Monoclinic YHSe2 from first principles

The starting structure is a calculated one from the Alexandria database (agm003079311).

How was it computed?
VASP relaxed the cell in HSE06+D3, with PBE PAW potentials (H, Se, Y_sv), a 520 eV cutoff, Gaussian smearing of 0.02 eV, 25% exact exchange screened at 0.2 1/Å, and energies, forces and stresses corrected to twice the k-points along each axis by r2SCAN's change. A copy was also relaxed with r2SCAN+D3(BJ) (our DFT code) and the machine-learned potential PET-OMAD-S+D3(BJ).

Computing times, on virtual CPUs of a shared AMD EPYC server
Method | k-points | One run
HSE06+D3 (VASP) | 3×3×2 | not given
r2SCAN+D3(BJ) (our DFT code) | 5×6×3 | 50 s on 1 CPU
GLLB-SC (GPAW) | 5×6×3 | not given
DD-PBE0 (VASP) | 3×4×2 | not given
PET-OMAD-S+D3(BJ) | n/a | under 1 s on 1 CPU
One run is the wall time to compute the 8-atom cell from scratch, at fixed geometry with those k-points, plus any analysis of its bands, orbitals and charges, which differs between methods. One run of DD-PBE0 (VASP) leaves out the run for its permittivity. Semilocal runs correct the energies, forces and stresses of HSE06+D3 (VASP) for a coarse k-mesh, and a single run's time leaves them out.

HSE06+D3 (VASP): In tests on layered crystals, this functional mostly had a layer's own lattice within 1%, but put the layers 2 to 3% too far apart. The HSE06+D3 k-mesh is coarse, which can put its gap about 0.1 eV off.

What does the calculation predict?
Method | Band gap (eV) | Formation energy (eV/atom) | Volume per atom (Å³) | Bulk modulus (GPa)
HSE06+D3 | 2.61 | n/a | 24.75 | n/a
r2SCAN+D3(BJ) | 1.98 | −1.374 | 24.01 | n/a
PET-OMAD-S+D3(BJ) | n/a | −1.153 | 21.82 | 32

In HSE06+D3 the gap is indirect; the valence edge is mainly Se p. Local-orbital LDA in the program CP2K disagrees on the band gap, giving 1.15 eV. GLLB-SC in the program GPAW disagrees on the band gap, giving 3.35 eV.

What is known of its stability?
At 0 K, HSE06+D3 finds no imaginary vibration at the zone centre.

Where are the atoms?
The crystal is monoclinic (P21/m). Its primitive cell in POSCAR format:
YHSe2
1.0
5.6131 0 0.0638
0 4.1554 0
-0.1982 0 8.4875
H Se Y
2 4 2
Direct
0.0038 0.75 0.8785
0.9962 0.25 0.1215
0.7482 0.75 0.3968
0.2518 0.25 0.6032
0.742 0.75 0.8684
0.258 0.25 0.1316
0.2485 0.75 0.366
0.7515 0.25 0.634